Ag5Zn2 (I4/mmm)

This crystal was derived from Ag5Cu2 (I4/mmm) by replacing Cu by Zn.

How was it computed?
We optimised the atoms and lattice with plane-wave r2SCAN, keeping the symmetry. For comparison we relaxed it with the hybrid HSE06, PBEsol and the machine-learned potential MACE-MPA-0.

Computing times, on virtual CPUs of a shared AMD EPYC server
Method | k-points | One run
r2SCAN | 12×12×12 | 2 min on 1 CPU
PBEsol | 12×12×12 | 84 s on 1 CPU
r2SCAN+SOC | 12×12×12 | 51 s on 4 CPUs
HSE06 | 10×10×10 | 34 s on 16 CPUs
MACE-MPA-0 | n/a | under 1 s on 1 CPU
One run is the wall time to compute the 7-atom cell from scratch, at fixed geometry with those k-points, plus any analysis of its bands, orbitals and charges, which differs between methods.

r2SCAN: This metal's shear constants change too much with the k-mesh or smearing to give. HSE06 tends to make a metal's bands too wide and its moments too large, so a GGA is often nearer to measurement. The density of states is a broadened average over interpolated bands, and can be 20% or more from the value at the Fermi level itself.

Where are the atoms?
The crystal is tetragonal (I4/mmm). Its primitive cell in extended XYZ format, in Å:
7
Lattice="0 -2.9143 0 -2.9143 0 0 1.4572 -1.4572 -13.4565" pbc="T T T"
Zn -1.457 -1.457 -5.898
Zn 0 -2.914 -7.559
Ag 0 0 0
Ag -1.457 -1.457 -9.377
Ag 0 -2.914 -4.079
Ag -1.457 -1.457 -2.028
Ag 0 -2.914 -11.428

What is known of its stability?
At 0 K, PBEsol finds no imaginary vibration at the zone centre.

What does the calculation predict?
Method | Formation energy (eV/atom) | Volume per atom (Å³) | Bulk modulus (GPa) | Density of states at E_F (states/eV per atom)
r2SCAN | −0.008 | 16.33 | 103 | 0.25
HSE06 | −0.022 | 16.85 | n/a | 0.22
PBEsol | −0.020 | 15.85 | 113 | 0.26
MACE-MPA-0 | −0.013 | 17.05 | 77 | n/a

It has no band gap in r2SCAN. It has none in HSE06 either.